Relaxed structures: HfTi2N3

In HfTi2N3, every Ti atom was replaced by Si, V or Cr. Each began in the structure of HfTi2N3, and the atoms and the lattice relaxed within its symmetry.

HfTi2N3 (I4/mmm), relaxed in LAK (VASP):
{"group": "I4/mmm", "cell": {"a": 3.097, "c": 13.22}, "sites": [["Hf", "2a", 0, 0, 0], ["N", "2b", 0, 0, 0.5], ["N", "4e", 0, 0, 0.1662], ["Ti", "4e", 0, 0, 0.3248]]}

HfV2N3 (I4/mmm), unstable to distortion according to a learned potential, relaxed in PBEsol (VASP):
{"group": "I4/mmm", "cell": {"a": 3.008, "c": 12.841}, "sites": [["Hf", "2a", 0, 0, 0], ["N", "2b", 0, 0, 0.5], ["N", "4e", 0, 0, 0.1681], ["V", "4e", 0, 0, 0.32]]}

HfCr2N3 (I4/mmm), spin-polarized, relaxed in LAK (VASP):
{"group": "I4/mmm", "cell": {"a": 3.104, "c": 12.928}, "sites": [["Cr", "4e", 0, 0, 0.3289], ["Hf", "2a", 0, 0, 0], ["N", "2b", 0, 0, 0.5], ["N", "4e", 0, 0, 0.1699]]}

HfV2N3 (I4/mmm), held on the lattice of HfTi2N3, relaxed in PBEsol (VASP):
{"group": "I4/mmm", "cell": {"a": 3.058, "c": 12.984}, "sites": [["Hf", "2a", 0, 0, 0], ["N", "2b", 0, 0, 0.5], ["N", "4e", 0, 0, 0.1681], ["V", "4e", 0, 0, 0.3193]]}
